Relaxed structures: ZrAlB4

In strained ZrAlB4, one Zr atom in 4 was replaced by Ti, V or Hf. All runs used one cell of 24 atoms, in which the atoms and the lattice normal to the strained plane relaxed.

ZrAlB4 (Pmmm), under +1% of biaxial strain in the (001) plane ({10-10} on the underlying hexagonal axes), relaxed in PBE (VASP):
{"group": "Pmmm", "cell": {"a": 3.143, "b": 3.458, "c": 5.299}, "sites": [["Al", "1a", 0, 0, 0], ["B", "2r", 0, 0.5, 0.3268], ["B", "2t", 0.5, 0.5, 0.1622], ["Zr", "1d", 0.5, 0, 0.5]]}

Ti substituting for Zr in ZrAlB4 (Pmmm), under +1% of biaxial strain in the (001) plane ({10-10} on the underlying hexagonal axes), 1 in 4, relaxed in PBE (VASP):
{"group": "Fmmm", "cell": {"a": 6.916, "b": 10.519, "c": 12.572}, "sites": [["Al", "16m", 0, 0.2483, 0.3757], ["B", "16k", 0.25, 0.1686, 0.25], ["B", "16o", 0.2448, 0.1678, 0.5], ["B", "32p", 0.2454, 0.0857, 0.3762], ["Ti", "4b", 0, 0, 0.5], ["Zr", "4a", 0, 0, 0], ["Zr", "8i", 0, 0, 0.2489]]}

V substituting for Zr in ZrAlB4 (Pmmm), under +1% of biaxial strain in the (001) plane ({10-10} on the underlying hexagonal axes), 1 in 4, spin-polarized, relaxed in PBE (VASP):
{"group": "Fmmm", "cell": {"a": 6.916, "b": 10.499, "c": 12.572}, "sites": [["Al", "16m", 0, 0.2478, 0.3754], ["B", "16k", 0.25, 0.1685, 0.25], ["B", "16o", 0.2445, 0.1677, 0.5], ["B", "32p", 0.2449, 0.0856, 0.3767], ["V", "4b", 0, 0, 0.5], ["Zr", "4a", 0, 0, 0], ["Zr", "8i", 0, 0, 0.2486]]}

Hf substituting for Zr in ZrAlB4 (Pmmm), under +1% of biaxial strain in the (001) plane ({10-10} on the underlying hexagonal axes), 1 in 4, relaxed in PBE (VASP):
{"group": "Fmmm", "cell": {"a": 6.916, "b": 10.581, "c": 12.572}, "sites": [["Al", "16m", 0, 0.25, 0.125], ["B", "16k", 0.25, 0.1688, 0.25], ["B", "16o", 0.2483, 0.1686, 0.5], ["B", "32p", 0.2485, 0.0864, 0.3753], ["Hf", "4b", 0, 0, 0.5], ["Zr", "4a", 0, 0, 0], ["Zr", "8i", 0, 0, 0.2496]]}
